Relaxed structures: Ga2SbBi

In Ga2SbBi, a fraction x of the Ga atoms was replaced by Al. Every composition used one cell of 8 atoms with 4 of these sites, and the atoms and the lattice relaxed.

Ga2SbBi (P-4m2), relaxed in MS0 (VASP):
{"group": "P-4m2", "cell": {"a": 4.41, "c": 6.256}, "sites": [["Bi", "1a", 0, 0, 0], ["Ga", "2g", 0, 0.5, 0.7413], ["Sb", "1c", 0.5, 0.5, 0.5]]}

Ga2SbBi (P-4m2), relaxed in r2SCAN+SOC (our DFT code):
{"group": "P-4m2", "cell": {"a": 4.414, "c": 6.262}, "sites": [["Bi", "1a", 0, 0, 0], ["Ga", "2g", 0, 0.5, 0.7424], ["Sb", "1c", 0.5, 0.5, 0.5]]}

Ga2SbBi (P-4m2), relaxed in r2SCAN0 (VASP):
{"group": "P-4m2", "cell": {"a": 4.373, "c": 6.214}, "sites": [["Bi", "1a", 0, 0, 0], ["Ga", "2g", 0, 0.5, 0.7427], ["Sb", "1c", 0.5, 0.5, 0.5]]}

AlGa3Sb2Bi2 (Fmm2), relaxed in PBEsol (our DFT code):
{"group": "Fmm2", "cell": {"a": 8.796, "b": 8.806, "c": 12.482}, "sites": [["Al", "4a", 0, 0, 0.8793], ["Bi", "8d", 0.2494, 0, 0.2496], ["Ga", "4a", 0, 0, 0.3783], ["Ga", "8b", 0.25, 0.25, 0.1213], ["Sb", "8c", 0, 0.2484, 0.5002]]}

AlGa3Sb2Bi2 (Fmm2), relaxed in MS0 (VASP):
{"group": "Fmm2", "cell": {"a": 8.798, "b": 8.858, "c": 12.535}, "sites": [["Al", "4a", 0, 0, 0.6162], ["Bi", "8c", 0, 0.2477, 0.7498], ["Ga", "4a", 0, 0, 0.1284], ["Ga", "8b", 0.25, 0.25, 0.3791], ["Sb", "8d", 0.2447, 0, 0.9987]]}

AlGa3Sb2Bi2 (Fmm2), relaxed in HSE06 (our DFT code):
{"group": "Fmm2", "cell": {"a": 8.83, "b": 8.833, "c": 12.515}, "sites": [["Al", "4a", 0, 0, 0.8788], ["Bi", "8d", 0.2499, 0, 0.2499], ["Ga", "4a", 0, 0, 0.3781], ["Ga", "8b", 0.25, 0.25, 0.1215], ["Sb", "8c", 0, 0.2491, 0.5001]]}

AlGaSbBi (I212121), relaxed in r2SCAN (our DFT code):
{"group": "I2_12_12_1", "cell": {"a": 6.251, "b": 6.252, "c": 12.53}, "sites": [["Al", "4c", 0, 0.25, 0.1211], ["Bi", "4a", 0.2493, 0, 0.75], ["Ga", "4c", 0, 0.25, 0.6219], ["Sb", "4b", 0.25, 0.4976, 0.5]]}

AlGaSbBi (I212121), relaxed in PBEsol (our DFT code):
{"group": "I2_12_12_1", "cell": {"a": 6.231, "b": 6.233, "c": 12.494}, "sites": [["Al", "4c", 0, 0.25, 0.8791], ["Bi", "4a", 0.249, 0.5, 0.25], ["Ga", "4c", 0, 0.25, 0.3781], ["Sb", "4b", 0.25, 0.003, 0.5]]}

AlGaSbBi (I212121), relaxed in LDA (GPAW):
{"group": "I2_12_12_1", "cell": {"a": 6.165, "b": 6.166, "c": 12.357}, "sites": [["Al", "4c", 0, 0.25, 0.879], ["Bi", "4a", 0.2484, 0.5, 0.25], ["Ga", "4c", 0, 0.25, 0.378], ["Sb", "4b", 0.25, 0.0035, 0.5]]}

AlGaSbBi (I212121), relaxed in r2SCAN+SOC (our DFT code):
{"group": "I2_12_12_1", "cell": {"a": 6.254, "b": 6.254, "c": 12.544}, "sites": [["Al", "4c", 0, 0.25, 0.879], ["Bi", "4a", 0.2499, 0.5, 0.25], ["Ga", "4c", 0, 0.25, 0.3781], ["Sb", "4b", 0.25, 0.0023, 0.5]]}

AlGaSbBi (I212121), relaxed in r2SCAN0 (VASP):
{"group": "I2_12_12_1", "cell": {"a": 6.204, "b": 6.205, "c": 12.436}, "sites": [["Al", "4c", 0, 0.25, 0.8783], ["Bi", "4a", 0.2489, 0.5, 0.25], ["Ga", "4c", 0, 0.25, 0.3784], ["Sb", "4b", 0.25, 0.0022, 0.5]]}

AlGaSbBi (I212121), relaxed in HSE06 (our DFT code):
{"group": "I2_12_12_1", "cell": {"a": 6.247, "b": 6.248, "c": 12.519}, "sites": [["Al", "4c", 0, 0.25, 0.8788], ["Bi", "4a", 0.2499, 0.5, 0.25], ["Ga", "4c", 0, 0.25, 0.378], ["Sb", "4b", 0.25, 0.0017, 0.5]]}

Al3GaSb2Bi2 (Fmm2), relaxed in PBEsol (our DFT code):
{"group": "Fmm2", "cell": {"a": 8.824, "b": 8.825, "c": 12.504}, "sites": [["Al", "4a", 0, 0, 0.121], ["Al", "8b", 0.25, 0.25, 0.3785], ["Bi", "8c", 0, 0.2496, 0.7498], ["Ga", "4a", 0, 0, 0.622], ["Sb", "8d", 0.2486, 0, 0.5002]]}

Al3GaSb2Bi2 (Fmm2), relaxed in MS0 (VASP):
{"group": "Fmm2", "cell": {"a": 8.854, "b": 8.864, "c": 12.548}, "sites": [["Al", "4a", 0, 0, 0.3752], ["Al", "8b", 0.25, 0.25, 0.1215], ["Bi", "8d", 0.2459, 0, 0.7504], ["Ga", "4a", 0, 0, 0.8825], ["Sb", "8c", 0, 0.2494, 0.4993]]}

Al2SbBi (P-4m2), relaxed in MS0 (VASP):
{"group": "P-4m2", "cell": {"a": 4.438, "c": 6.287}, "sites": [["Al", "2g", 0, 0.5, 0.7437], ["Bi", "1a", 0, 0, 0], ["Sb", "1c", 0.5, 0.5, 0.5]]}

Al2SbBi (P-4m2), relaxed in r2SCAN+SOC (our DFT code):
{"group": "P-4m2", "cell": {"a": 4.43, "c": 6.275}, "sites": [["Al", "2g", 0, 0.5, 0.7436], ["Bi", "1a", 0, 0, 0], ["Sb", "1c", 0.5, 0.5, 0.5]]}

Al2SbBi (P-4m2), relaxed in r2SCAN0 (VASP):
{"group": "P-4m2", "cell": {"a": 4.399, "c": 6.23}, "sites": [["Al", "2g", 0, 0.5, 0.7441], ["Bi", "1a", 0, 0, 0], ["Sb", "1c", 0.5, 0.5, 0.5]]}

Al2SbBi (P-4m2), relaxed in HSE06 (our DFT code):
{"group": "P-4m2", "cell": {"a": 4.423, "c": 6.264}, "sites": [["Al", "2g", 0, 0.5, 0.7436], ["Bi", "1a", 0, 0, 0], ["Sb", "1c", 0.5, 0.5, 0.5]]}
